Relaxed structures: CuCl

A uniaxial stress strained CuCl along [1-100]. Positive strain is tensile. The atoms and the rest of the lattice relaxed, so that the only stress is the imposed one.

CuCl (P63mc), relaxed in PW91 (VASP):
{"group": "P6_3mc", "cell": {"a": 3.815, "c": 6.317}, "sites": [["Cl", "2b", "1/3", "2/3", 0.003], ["Cu", "2b", "1/3", "2/3", 0.372]]}

CuCl (P63mc), relaxed in PBE+D3(BJ) (SIESTA):
{"group": "P6_3mc", "cell": {"a": 3.762, "c": 6.333}, "sites": [["Cl", "2b", "1/3", "2/3", 0.0054], ["Cu", "2b", "1/3", "2/3", 0.3696]]}

CuCl (P63mc), -2% uniaxial strain along [1-100], relaxed in PBE (GPAW):
{"group": "Cmc2_1", "cell": {"a": 3.87, "b": 6.502, "c": 6.371}, "sites": [["Cl", "4a", 0, 0.3296, 0.9956], ["Cu", "4a", 0, 0.3307, 0.6294]]}

CuCl (P63mc), -2% uniaxial strain along [1-100], relaxed in PW91 (VASP):
{"group": "Cmc2_1", "cell": {"a": 3.855, "b": 6.476, "c": 6.348}, "sites": [["Cl", "4a", 0, 0.3298, 0.9955], ["Cu", "4a", 0, 0.3303, 0.6295]]}

CuCl (P63mc), -2% uniaxial strain along [1-100], relaxed in PBE+D3(BJ) (SIESTA):
{"group": "Cmc2_1", "cell": {"a": 3.814, "b": 6.388, "c": 6.354}, "sites": [["Cl", "4a", 0, 0.3275, 0.9937], ["Cu", "4a", 0, 0.3325, 0.6313]]}

CuCl (P63mc), -1% uniaxial strain along [1-100], relaxed in PBE (GPAW):
{"group": "Cmc2_1", "cell": {"a": 3.851, "b": 6.568, "c": 6.355}, "sites": [["Cl", "4a", 0, 0.3316, 0.9964], ["Cu", "4a", 0, 0.3318, 0.6286]]}

CuCl (P63mc), -1% uniaxial strain along [1-100], relaxed in PW91 (VASP):
{"group": "Cmc2_1", "cell": {"a": 3.835, "b": 6.542, "c": 6.332}, "sites": [["Cl", "4a", 0, 0.3319, 0.9962], ["Cu", "4a", 0, 0.3314, 0.6288]]}

CuCl (P63mc), -1% uniaxial strain along [1-100], relaxed in PBE+D3(BJ) (SIESTA):
{"group": "Cmc2_1", "cell": {"a": 3.788, "b": 6.453, "c": 6.343}, "sites": [["Cl", "4a", 0, 0.3303, 0.9942], ["Cu", "4a", 0, 0.3332, 0.6308]]}

CuCl (P63mc), +1% uniaxial strain along [1-100], relaxed in PBE (GPAW):
{"group": "Cmc2_1", "cell": {"a": 3.81, "b": 6.701, "c": 6.324}, "sites": [["Cl", "4a", 0, 0.3349, 0.4979], ["Cu", "4a", 0, 0.3347, 0.1271]]}

CuCl (P63mc), +1% uniaxial strain along [1-100], relaxed in PW91 (VASP):
{"group": "Cmc2_1", "cell": {"a": 3.795, "b": 6.675, "c": 6.303}, "sites": [["Cl", "4a", 0, 0.335, 0.4977], ["Cu", "4a", 0, 0.3349, 0.1273]]}

CuCl (P63mc), +1% uniaxial strain along [1-100], relaxed in PBE+D3(BJ) (SIESTA):
{"group": "Cmc2_1", "cell": {"a": 3.737, "b": 6.584, "c": 6.316}, "sites": [["Cl", "4a", 0, 0.3355, 0.4953], ["Cu", "4a", 0, 0.3346, 0.1297]]}

CuCl (P63mc), +2% uniaxial strain along [1-100], relaxed in PBE (GPAW):
{"group": "Cmc2_1", "cell": {"a": 3.789, "b": 6.767, "c": 6.311}, "sites": [["Cl", "4a", 0, 0.3366, 0.4985], ["Cu", "4a", 0, 0.3362, 0.1265]]}

CuCl (P63mc), +2% uniaxial strain along [1-100], relaxed in PW91 (VASP):
{"group": "Cmc2_1", "cell": {"a": 3.773, "b": 6.741, "c": 6.288}, "sites": [["Cl", "4a", 0, 0.3369, 0.4985], ["Cu", "4a", 0, 0.3359, 0.1265]]}

CuCl (P63mc), +2% uniaxial strain along [1-100], relaxed in PBE+D3(BJ) (SIESTA):
{"group": "Cmc2_1", "cell": {"a": 3.713, "b": 6.649, "c": 6.3}, "sites": [["Cl", "4a", 0, 0.3379, 0.496], ["Cu", "4a", 0, 0.3352, 0.129]]}

CuCl (P63mc), +2% uniaxial strain along [1-100], other dimensions held, relaxed in PBE (GPAW):
{"group": "Cmc2_1", "cell": {"a": 3.83, "b": 6.767, "c": 6.34}, "sites": [["Cl", "4a", 0, 0.3354, 0.4987], ["Cu", "4a", 0, 0.3352, 0.1263]]}

CuCl (P63mc), +2% uniaxial strain along [1-100], other dimensions held, relaxed in PW91 (VASP):
{"group": "Cmc2_1", "cell": {"a": 3.815, "b": 6.741, "c": 6.317}, "sites": [["Cl", "4a", 0, 0.3358, 0.4986], ["Cu", "4a", 0, 0.3346, 0.1264]]}

CuCl (P63mc), +2% uniaxial strain along [1-100], other dimensions held, relaxed in PBE+D3(BJ) (SIESTA):
{"group": "Cmc2_1", "cell": {"a": 3.763, "b": 6.649, "c": 6.326}, "sites": [["Cl", "4a", 0, 0.3361, 0.4963], ["Cu", "4a", 0, 0.3344, 0.1287]]}
